Cr4CP3 (C2)

Cr4CP3 was built from CrB (Cmcm) by replacing B by P, then replacing 25% of the P by C in an ordered pattern.

Method
VASP relaxed the cell in r2SCAN, with PBE PAW potentials (C, P, Cr), a 520 eV cutoff, Gaussian smearing of 0.1 eV. A copy was also relaxed with PBEsol (VASP) and the machine-learned potential MACE-MPA-0.

Computing times, on virtual CPUs of a shared Intel Xeon server
Method | k-points | One run
r2SCAN (VASP) | 6×6×6 | not given
r2SCAN (GPAW) | 6×6×6 | 19 min on 8 CPUs
PBEsol (VASP) | 6×6×6 | not given
mBEEF (VASP) | 6×6×6 | not given
MACE-MPA-0 | n/a | 1 s on 1 CPU
PBEsol+DMFT (w2dynamics) | 6×6×6 | not given
One run is the wall time to compute the 16-atom cell from scratch, at fixed geometry with those k-points, plus any analysis of its bands, orbitals and charges, which differs between methods. DMFT's k-points and times are for primitive cells, which can have fewer atoms, and one run covers its bands and all the iterations of its loop.

The properties listed below are for a state with no moment on Cr. The formation energy's elemental references include diamond-cubic C and orthorhombic P. The density of states is a broadened average over interpolated bands, and can be 20% or more from the value at the Fermi level itself.

Structure
The crystal is monoclinic (C2). Its primitive cell in fractional coordinates:
a, b, c = 5.671, 5.671, 5.881 Å; α, β, γ = 105.17°, 105.17°, 87.48°
C 0.2345 0.0181 0.7416
C 0.7319 0.5155 0.1334
P 0.2129 0.0361 0.2964
P 0.7139 0.5371 0.5786
P 0.2862 0.4638 0.9375
P 0.285 0.465 0.4375
P 0.7715 0.95 0.172
P 0.8 0.9785 0.703
Cr 0.4652 0.7837 0.8049
Cr 0.5066 0.7424 0.2959
Cr 0.9663 0.2848 0.0701
Cr 0.0076 0.2434 0.5791
Cr 0.0046 0.7454 0.9375
Cr 0.0046 0.7454 0.4375
Cr 0.509 0.2498 0.1857
Cr 0.5002 0.241 0.6893

Properties
Property | r2SCAN | PBEsol | MACE-MPA-0
Formation energy (eV/atom) | 0.120 | −0.136 | −0.080
Volume per atom (Å³) | 11.01 | 10.72 | 10.74
Density of states within 0.4 eV of E_F (states/eV per atom) | 0.64 | 0.68 | n/a

It has no band gap in r2SCAN, and the states at the Fermi level are mainly Cr d. Dynamical mean-field theory (PBEsol+DMFT in w2dynamics; U = 4.5 eV and J = 0.7 eV on Cr d; a static U of 2 eV on P p) describes the paramagnet at 600 K. Such results depend on U and J, and some true Mott insulators stay metals. The paramagnet is a Fermi liquid. It has a mass enhancement of 1.3 and no large unscreened d moment.

Stability
At 0 K, MACE-MPA-0 finds it unstable, with imaginary vibration at the zone centre (down to 65i cm⁻¹). In r2SCAN it is unstable against its elements.